Relaxed structures: Ga2Al2N3As

One point defect at a time was put into Ga2Al2N3As: Al vacancy (site 2 of 4); Ga vacancy (site 3 of 4); Al-on-As antisite (next to 1 Al and 3 Ga). The perfect cell has 32 atoms. Its lattice was held, and the atoms relaxed.

Ga2Al2N3As (P1), relaxed in r2SCAN:
32
Lattice="0 -6.6559 0 1.5647 3.328 -5.6663 9.786 -1.664 5.6229" pbc="T T T"
Ga 1.622 -1.665 -4.934
Ga 1.622 1.663 -4.934
N 3.432 -1.664 -4.148
N 3.432 1.664 -4.148
Al 3.661 -3.328 -3.105
Al 3.661 0 -3.105
N 5.502 -3.328 -2.558
N 5.502 0 -2.558
Al 0.736 -3.328 -1.648
Al 0.736 0 -1.648
N 2.626 -3.328 -1.306
N 2.626 0 -1.306
Al 5.364 -3.328 -0.578
Al 5.364 0 -0.578
Ga 2.927 -4.992 -0.168
As 7.648 -3.327 -0.163
Ga 2.927 -1.664 -0.168
As 7.648 0.001 -0.163
N 4.79 -4.992 0.299
N 4.79 -1.664 0.299
Ga 7.956 -4.991 1.331
Ga 7.956 -1.663 1.331
As 10.248 -4.993 1.694
As 10.248 -1.665 1.694
Ga 4.924 -4.992 2.415
Ga 4.924 -1.664 2.415
N 7.018 -4.992 2.982
N 7.018 -1.664 2.982
Al 7.672 -6.656 3.791
Al 7.672 -3.328 3.791
N 9.608 -6.656 4.409
N 9.608 -3.328 4.409

Ga2Al2N3As (P1), relaxed in PBEsol:
32
Lattice="0 -6.6207 0 1.5762 3.3103 -5.6793 9.7925 -1.6552 5.6179" pbc="T T T"
Ga 1.637 -1.656 -4.959
Ga 1.637 1.654 -4.959
N 3.438 -1.655 -4.163
N 3.438 1.655 -4.163
Al 3.666 -3.31 -3.113
Al 3.666 0 -3.113
N 5.512 -3.31 -2.567
N 5.512 0 -2.567
Al 0.754 -3.31 -1.649
Al 0.754 0 -1.649
N 2.648 -3.31 -1.307
N 2.648 0 -1.307
Al 5.362 -3.31 -0.584
Al 5.362 0 -0.584
Ga 2.936 -4.965 -0.16
As 7.664 -3.31 -0.204
Ga 2.936 -1.655 -0.16
As 7.664 0 -0.204
N 4.802 -4.965 0.313
N 4.802 -1.655 0.313
Ga 7.949 -4.965 1.324
Ga 7.949 -1.655 1.324
As 10.247 -4.966 1.681
As 10.247 -1.656 1.681
Ga 4.927 -4.965 2.424
Ga 4.927 -1.655 2.424
N 7.011 -4.965 2.975
N 7.011 -1.655 2.975
Al 7.699 -6.621 3.771
Al 7.699 -3.31 3.771
N 9.619 -6.621 4.393
N 9.619 -3.31 4.393

A neutral Al vacancy (site 2 of 4) in Ga2Al2N3As (P1), 32-atom cell, relaxed in r2SCAN:
31
Lattice="0 -6.6559 0 1.5647 3.328 -5.6663 9.786 -1.664 5.6229" pbc="T T T"
Ga 1.693 -1.649 -4.973
Ga 1.609 1.615 -4.943
N 3.343 -1.529 -4.155
N 3.28 1.499 -4.149
Al 3.63 -0.01 -3.111
N 5.484 0.001 -2.509
N 6.126 -3.322 -1.953
Al 0.996 -3.316 -1.665
Al 0.769 -0.017 -1.696
N 2.617 -0.006 -1.246
N 2.793 -3.319 -1.026
Al 4.695 -3.312 -0.627
As 7.56 -3.323 -0.587
Al 5.297 0.008 -0.519
As 7.655 0.015 -0.318
Ga 2.849 -5.068 0.006
Ga 2.82 -1.583 0.035
N 4.775 -5.018 0.425
N 4.757 -1.614 0.442
Ga 7.897 -4.926 1.134
Ga 7.752 -1.724 1.127
As 10.043 -1.736 1.601
As 10.188 -4.96 1.653
Ga 4.997 -4.931 2.491
Ga 4.978 -1.71 2.522
N 7.094 -4.943 2.848
N 7.066 -1.703 2.884
Al 7.857 -6.632 3.604
Al 7.807 -3.341 3.702
N 9.7 -6.637 4.345
N 9.68 -3.355 4.383

A neutral Al vacancy (site 2 of 4) in Ga2Al2N3As (P1), 32-atom cell, relaxed in PBEsol:
31
Lattice="0 -6.6207 0 1.5762 3.3103 -5.6793 9.7925 -1.6552 5.6179" pbc="T T T"
Ga 1.698 -1.64 -4.985
Ga 1.613 1.605 -4.956
N 3.347 -1.539 -4.157
N 3.283 1.506 -4.153
Al 3.632 -0.011 -3.114
N 5.49 0 -2.522
N 6.138 -3.303 -1.979
Al 1.017 -3.299 -1.665
Al 0.791 -0.016 -1.695
N 2.644 -0.006 -1.243
N 2.813 -3.301 -1.026
Al 4.722 -3.295 -0.628
As 7.586 -3.302 -0.631
Al 5.296 0.008 -0.53
As 7.675 0.018 -0.376
Ga 2.857 -5.037 0.019
Ga 2.827 -1.58 0.047
N 4.791 -4.989 0.433
N 4.774 -1.609 0.451
Ga 7.873 -4.896 1.115
Ga 7.716 -1.712 1.109
As 10.171 -4.935 1.647
As 10.024 -1.727 1.595
Ga 4.996 -4.908 2.497
Ga 4.973 -1.699 2.529
N 7.091 -4.92 2.841
N 7.065 -1.691 2.881
Al 7.895 -6.598 3.568
Al 7.847 -3.323 3.671
N 9.722 -6.598 4.342
N 9.703 -3.34 4.377

A neutral Ga vacancy (site 3 of 4) in Ga2Al2N3As (P1), 32-atom cell, relaxed in r2SCAN:
31
Lattice="0 -6.6559 0 1.5647 3.328 -5.6663 9.786 -1.664 5.6229" pbc="T T T"
Ga 1.615 -1.777 -4.933
Ga 1.643 1.768 -4.945
N 3.428 -1.68 -4.162
N 3.462 1.676 -4.178
Al 3.702 -3.328 -3.103
Al 3.684 -0.002 -3.113
N 5.54 -3.336 -2.532
N 5.528 0.01 -2.543
Al 0.698 -3.329 -1.717
Al 0.728 -0.001 -1.686
N 2.603 -3.326 -1.362
N 2.626 -0.003 -1.341
Al 5.453 -3.363 -0.557
Al 5.435 0.04 -0.565
Ga 2.932 -4.988 -0.195
Ga 2.971 -1.668 -0.218
As 7.754 -3.722 0.017
As 7.742 0.397 0.003
N 4.782 -4.986 0.3
N 4.867 -1.664 0.268
Ga 7.924 -1.656 1.261
As 9.877 -5.013 1.601
As 10.255 -1.658 1.633
Ga 4.953 -1.663 2.416
Ga 5.019 -4.99 2.481
N 6.996 -1.661 2.918
N 6.868 -4.99 3.203
Al 7.607 -6.634 3.772
Al 7.61 -3.347 3.769
N 9.614 -6.669 4.404
N 9.613 -3.318 4.396

A neutral Ga vacancy (site 3 of 4) in Ga2Al2N3As (P1), 32-atom cell, relaxed in PBEsol:
31
Lattice="0 -6.6207 0 1.5762 3.3103 -5.6793 9.7925 -1.6552 5.6179" pbc="T T T"
Ga 1.64 1.786 -4.954
Ga 1.614 -1.797 -4.938
N 3.435 -1.675 -4.177
N 3.466 1.673 -4.193
Al 3.716 -3.31 -3.108
Al 3.683 -0.001 -3.124
N 5.539 0.008 -2.555
N 5.561 -3.317 -2.534
Al 0.704 -3.311 -1.725
Al 0.746 0.001 -1.692
N 2.614 -3.308 -1.369
N 2.647 -0.002 -1.341
Al 5.473 -3.342 -0.553
Al 5.44 0.036 -0.571
Ga 2.94 -4.959 -0.19
Ga 2.976 -1.66 -0.211
As 7.798 -3.699 0.001
As 7.77 0.38 -0.037
N 4.796 -4.959 0.314
N 4.875 -1.657 0.283
Ga 7.921 -1.641 1.242
As 9.78 -4.99 1.577
As 10.264 -1.648 1.617
Ga 4.96 -1.656 2.424
Ga 5.025 -4.962 2.476
N 6.998 -1.652 2.91
N 6.881 -4.964 3.174
Al 7.644 -3.33 3.74
Al 7.638 -6.597 3.751
N 9.622 -6.636 4.399
N 9.622 -3.296 4.387

A neutral Al-on-As antisite (next to 1 Al and 3 Ga) in Ga2Al2N3As (P1), 32-atom cell, relaxed in r2SCAN:
32
Lattice="0 -6.6559 0 1.5647 3.328 -5.6663 9.786 -1.664 5.6229" pbc="T T T"
Ga 1.687 -1.807 -4.989
Ga 1.678 1.802 -4.986
N 3.457 -1.667 -4.139
N 3.451 1.664 -4.146
Al 3.627 -3.334 -3.087
Al 3.654 0.003 -3.106
N 5.473 -3.343 -2.548
N 5.486 0.012 -2.546
Al 0.746 -0.003 -1.698
Al 0.808 -3.331 -1.61
N 2.63 -0.001 -1.307
N 2.693 -3.328 -1.239
Al 5.329 -3.334 -0.574
Al 5.382 0.006 -0.568
As 7.629 -3.357 -0.188
As 7.673 0.047 -0.168
Ga 2.956 -5.011 -0.141
Ga 2.954 -1.647 -0.144
N 4.807 -5.005 0.328
N 4.814 -1.651 0.322
Ga 7.99 -1.668 1.297
Ga 7.832 -4.969 1.428
As 10.315 -1.671 1.605
Al 10.079 -4.986 1.73
Ga 4.917 -1.659 2.416
Ga 4.881 -5 2.462
N 7.044 -1.665 2.946
N 6.845 -4.994 3.041
Al 7.679 -6.652 3.763
Al 7.689 -3.335 3.759
N 9.628 -6.659 4.355
N 9.631 -3.329 4.358

A neutral Al-on-As antisite (next to 1 Al and 3 Ga) in Ga2Al2N3As (P1), 32-atom cell, relaxed in PBEsol:
32
Lattice="0 -6.6207 0 1.5762 3.3103 -5.6793 9.7925 -1.6552 5.6179" pbc="T T T"
Ga 1.69 -1.825 -5.007
Ga 1.682 1.812 -5.008
N 3.458 -1.663 -4.152
N 3.452 1.657 -4.162
Al 3.629 -3.319 -3.091
Al 3.652 0.003 -3.114
N 5.48 -3.329 -2.554
N 5.492 0.013 -2.553
Al 0.77 -0.003 -1.71
Al 0.838 -3.315 -1.609
N 2.653 -0.002 -1.304
N 2.723 -3.312 -1.233
Al 5.324 -3.316 -0.577
Al 5.391 0.006 -0.57
As 7.648 -3.333 -0.246
As 7.704 0.059 -0.212
Ga 2.965 -4.989 -0.127
Ga 2.965 -1.635 -0.13
N 4.822 -4.98 0.35
N 4.83 -1.641 0.34
Ga 7.991 -1.657 1.277
Ga 7.785 -4.926 1.41
As 10.325 -1.665 1.581
Al 10.045 -4.968 1.731
Ga 4.926 -1.651 2.428
Ga 4.871 -4.975 2.479
N 7.046 -1.656 2.93
N 6.833 -4.966 3.045
Al 7.72 -6.615 3.731
Al 7.731 -3.319 3.728
N 9.648 -6.625 4.339
N 9.653 -3.313 4.34
